Cubic Ca2AuSi from first principles

This crystal was derived from Ca2AgSi (Fm-3m) by replacing Ag by Au.

How was it computed?
Our DFT code relaxed the cell in r2SCAN, with our DFT code's soft PAW datasets, plane waves to 500 eV, Gaussian smearing of 0.1 eV. A copy was also relaxed with the hybrid HSE06 (our DFT code).

Computing times, on virtual CPUs of a shared AMD EPYC server
Method | k-points | One run
r2SCAN (our DFT code) | 10×10×10 | 24 s on 1 CPU
r2SCAN+SOC (our DFT code) | 10×10×10 | 60 s on 1 CPU
TM (VASP) | 10×10×10 | not given
HSE06 (our DFT code) | 8×8×8 | 56 s on 4 CPUs
RPA@r2SCAN (VASP) | n/a | not given
One run is the wall time to compute the 4-atom cell from scratch, at fixed geometry with those k-points, plus any analysis of its bands, orbitals and charges, which differs between methods. The RPA's time for a cell covers about twenty starts of its program, on the primitive cell and several k-meshes, which count as one run.

A machine-learned potential finds that this structure, once disturbed, distorts and gains at least 13 meV per atom. The plasma energy is the unscreened one, from the bands' slopes on the Fermi surface, which was sampled on a fine grid of its own, and not on the k-mesh. It is not the plasmon's energy, which is shifted by transitions between bands. Among metals that have been measured, Drude fits to optical data mostly come within 10% of such values for simple and noble metals. They are up to about 40% lower for transition metals and their compounds, and lower still for strongly correlated ones. Spin-orbit coupling can matter with Au: in tests on metals with 5d elements, it lowered the plasma energy by 5% typically and 17% at most. The product ρλ of resistivity and mean free path follows from the Fermi surface alone, which was sampled on a fine grid of its own, and not on the k-mesh. It assumes one mean free path λ for all electrons, and gives neither ρ nor λ by itself. The smaller it is, the less resistivity a thin film's or wire's surfaces add. As a guide to real films it is rough: among metals that have been measured, fits to resistivity against thickness match it for some, and are larger for most, at times tenfold. Spin-orbit coupling can matter with Au: in tests on W and Pt, it raised ρλ by 10 to 25%. HSE06 tends to make a metal's bands too wide and its moments too large, so a GGA is often nearer to measurement.

What does the calculation predict?
Property | Method and value
Formation energy (eV/atom) | r2SCAN gives −0.591, HSE06 gives −0.497
Volume per atom (Å³) | r2SCAN gives 23.27, HSE06 gives 23.57
Drude plasma energy (mean over directions), in eV | r2SCAN gives 4.89
Resistivity times mean free path, ρλ (mean over directions), in 10⁻¹⁶ Ω m² | r2SCAN gives 15.3

It has no band gap in r2SCAN. It has none in HSE06 either.

What is known of its stability?
At 0 K, PBEsol in our DFT code finds no imaginary vibration at the zone centre, though the machine-learned potential PET-OMAD-S finds almost no stiffness against one strain. The RPA's numerical error is about 5 meV per atom in a crystal with a clear gap and 15 in one without, or at times three times that, so it doesn't resolve smaller differences. In RPA@r2SCAN (VASP), at the r2SCAN geometry, this crystal's formation energy from the elements is −0.493 eV/atom.

Where are the atoms?
data_Ca2AuSi
_symmetry_space_group_name_H-M 'Fm-3m'
_symmetry_Int_Tables_number 225
_cell_length_a 7.194
_cell_length_b 7.194
_cell_length_c 7.194
_cell_angle_alpha 90
_cell_angle_beta 90
_cell_angle_gamma 90
loop_
_atom_site_label
_atom_site_fract_x
_atom_site_fract_y
_atom_site_fract_z
Si1 0 0 0.5
Ca1 0.25 0.25 0.25
Au1 0 0 0